Relaxed structures: InGaN2

One point defect at a time was put into InGaN2: N vacancy (next to 3 Ga and 1 In); Ga-on-In antisite; Ga interstitial. The perfect cell has 28 atoms. Its lattice was held, and the atoms relaxed.

A neutral Ga interstitial in InGaN2 (R3m), 28-atom cell, relaxed in PBE (VASP):
29
Lattice="-5.0912 0.9798 -5.5778 -1.6971 4.8991 5.5778 3.3942 3.9192 -5.5778" pbc="T T T"
N -1.734 4.959 -9.093
N -0.106 5.83 -6.603
N -1.696 2.99 -6.456
N -3.399 5.89 -6.531
In -1.699 6.871 -5.665
In -3.401 3.947 -5.61
In 0.019 3.942 -5.629
N 0.741 6.305 -3.813
N -0.052 3.696 -3.46
N -1.921 6.865 -3.474
N -3.166 3.946 -3.441
Ga -3.435 1.986 -2.921
Ga 1.557 4.593 -2.855
Ga -1.543 4.915 -2.868
Ga -0.016 1.838 -2.8
Ga -0.346 7.828 -2.842
Ga -3.419 7.982 -2.814
Ga -4.4 5.274 -2.627
N 0.005 1.953 -0.867
N -1.657 4.938 -0.912
N -0.001 7.817 -0.933
N -4.928 4.973 -0.767
In -1.804 2.908 -0.33
In 0.037 5.876 -0.025
In -3.265 5.976 0.062
N -3.424 5.819 2.199
N 0.075 6.026 2.163
Ga -1.171 3.213 2.34
In -1.672 4.875 5.462
